Crystal record: Pb3S2Se (P4/mmm)

The starting structure is that of PbS (Fm-3m), with 1/3 of the S replaced by Se in one ordered arrangement.

Structure relaxed by r2SCAN in our DFT code. Also run on that structure: the hybrid HSE06 (VASP). Relaxed separately: PBEsol (our DFT code) and the machine-learned potential SevenNet-l3i5.

Computing times, on virtual CPUs of a shared AMD EPYC server
Method | k-points | One run
r2SCAN (our DFT code) | 6×6×2 | 56 s on 1 CPU
r2SCAN (VASP) | 6×6×2 | not given
PBEsol (our DFT code) | 6×6×2 | 30 s on 1 CPU
r2SCAN-L (VASP) | 6×6×2 | not given
revTPSS (VASP) | 6×6×2 | not given
HSE12s (VASP) | 3×3×1 | not given
HSE06 (VASP) | 4×4×1 | not given
SevenNet-l3i5 | n/a | under 1 s on 1 CPU
One run is the wall time to compute the 12-atom cell from scratch, at fixed geometry with those k-points, plus any analysis of its bands, orbitals and charges, which differs between methods. Semilocal runs correct the energies, forces and stresses of HSE06 (VASP) for a coarse k-mesh, and a single run's time leaves them out.

Spin-orbit coupling is left out of the properties listed below, though the crystal holds Pb. The formation energy's elemental references include the S8 molecule. The HSE06 k-mesh is coarse, which can put its gap about 0.1 eV off.

The crystal is tetragonal (P4/mmm). Its primitive cell in extended XYZ format, in Å:
12
Lattice="4.2759 0 0 0 4.2759 0 0 0 18.1306" pbc="T T T"
S 0 0 2.99
S 0 0 9.065
S 0 0 15.141
S 2.138 2.138 0
Se 2.138 2.138 6.015
Se 2.138 2.138 12.115
Pb 0 0 0
Pb 2.138 2.138 2.95
Pb 0 0 6.033
Pb 2.138 2.138 9.065
Pb 0 0 12.098
Pb 2.138 2.138 15.181

Property | Method and value
Band gap (eV) | r2SCAN gives 0.56, HSE06 gives 0.75, PBEsol gives 0.08
Formation energy (eV/atom) | r2SCAN gives −0.680, PBEsol gives −0.547, SevenNet-l3i5 gives −0.545
Volume per atom (Å³) | r2SCAN gives 27.62, PBEsol gives 26.64, SevenNet-l3i5 gives 28.10
Bulk modulus (GPa) | PBEsol gives 57
Harmonic-mean electron mass (m_e) | r2SCAN gives 0.178, HSE06 gives 0.175
Harmonic-mean hole mass (m_e) | r2SCAN gives 0.14, HSE06 gives 0.14
Shear modulus (GPa) | PBEsol gives 31
Debye temperature from elasticity (K) | PBEsol gives 220

In r2SCAN the gap is direct; the valence edge is mainly Se p, Pb s and S p; the conduction edge is mainly Pb p and S s.

The polar vibrations of monochalcogenides of Ge, Sn or Pb are sensitive to the pseudopotential, the basis and, with a narrow gap or none, the k-mesh. Under one functional, two programs can differ on them by tens of cm⁻¹, and even on whether the cell is stable, so a difference between methods needn't come from the functional. At 0 K, PBEsol finds no imaginary vibration at the zone centre, though SevenNet-l3i5 finds it unstable, with imaginary vibration at the zone centre (down to 37i cm⁻¹).